Relaxed structures: WMoO6

Shear strain was applied to WMoO6 between [010] and [001]. The strain is the decrease of the right angle between them, in hundredths of a radian. Indices refer to the conventional cell of the ordered crystal (Amm2). Only the atoms relaxed in the strained cells.

WMoO6 (Amm2), +1.12% shear strain between [010] and [001], relaxed in PBE (GPAW):
{"group": "Pm", "cell": {"a": 3.929, "b": 7.409, "c": 3.974, "beta": 90.45}, "sites": [["Mo", "1b", 0.9237, 0.5, 0.0797], ["O", "1a", 0.0302, 0, 0.4839], ["O", "1a", 0.5189, 0, 0.972], ["O", "1b", 0.486, 0.5, 0.0274], ["O", "1b", 0.9699, 0.5, 0.5115], ["O", "2c", 0.0017, 0.2513, 0.9988], ["W", "1a", 0.068, 0, 0.9278]]}

WMoO6 (Amm2), +2.25% shear strain between [010] and [001], relaxed in PBE (GPAW):
{"group": "Pm", "cell": {"a": 3.907, "b": 7.409, "c": 3.996, "beta": 90.45}, "sites": [["Mo", "1b", 0.9256, 0.5, 0.0811], ["O", "1a", 0.031, 0, 0.4855], ["O", "1a", 0.5201, 0, 0.9735], ["O", "1b", 0.485, 0.5, 0.0257], ["O", "1b", 0.9688, 0.5, 0.5101], ["O", "2c", 0.002, 0.2513, 0.999], ["W", "1a", 0.0656, 0, 0.926]]}

WMoO6 (Amm2), +3.38% shear strain between [010] and [001], relaxed in PBE (GPAW):
{"group": "Pm", "cell": {"a": 3.885, "b": 7.409, "c": 4.018, "beta": 90.45}, "sites": [["Mo", "1b", 0.9275, 0.5, 0.0825], ["O", "1a", 0.0317, 0, 0.4871], ["O", "1a", 0.5213, 0, 0.9752], ["O", "1b", 0.4841, 0.5, 0.0238], ["O", "1b", 0.9678, 0.5, 0.5086], ["O", "2c", 0.0023, 0.2513, 0.9992], ["W", "1a", 0.063, 0, 0.9243]]}
